Relaxed structures: HfZrTi2N4

In HfZrTi2N4, one Ti atom in 8 (site 1 of 2) was replaced by V or Mo. All runs used one cell of 32 atoms, in which the atoms and the lattice relaxed.

V substituting for Ti (site 1 of 2) in HfZrTi2N4 (I-4m2), 1 in 8, spin-polarized, relaxed in PBEsol:
{"group": "I-42m", "cell": {"a": 6.207, "c": 17.459}, "sites": [["Hf", "8i", 0.249, 0.249, 0.1245], ["N", "4e", 0, 0, 0.1216], ["N", "4e", 0, 0, 0.378], ["N", "8h", 0, 0.5, 0.1279], ["N", "8i", 0.2493, 0.2493, 0.4984], ["N", "8i", 0.2499, 0.2499, 0.7514], ["Ti", "2b", 0, 0, 0.5], ["Ti", "4d", 0, 0.5, 0.25], ["Ti", "8i", 0.2497, 0.2497, 0.3753], ["V", "2a", 0, 0, 0], ["Zr", "4c", 0, 0.5, 0], ["Zr", "4e", 0, 0, 0.25]]}

Mo substituting for Ti (site 1 of 2) in HfZrTi2N4 (I-4m2), 1 in 8, relaxed in PBEsol:
{"group": "I-42m", "cell": {"a": 6.215, "c": 17.507}, "sites": [["Hf", "8i", 0.2487, 0.2487, 0.1247], ["Mo", "2a", 0, 0, 0], ["N", "4e", 0, 0, 0.1245], ["N", "4e", 0, 0, 0.3777], ["N", "8h", 0, 0.5, 0.1278], ["N", "8i", 0.2435, 0.2435, 0.4982], ["N", "8i", 0.2498, 0.2498, 0.7514], ["Ti", "2b", 0, 0, 0.5], ["Ti", "4d", 0, 0.5, 0.25], ["Ti", "8i", 0.2492, 0.2492, 0.375], ["Zr", "4c", 0, 0.5, 0], ["Zr", "4e", 0, 0, 0.2502]]}
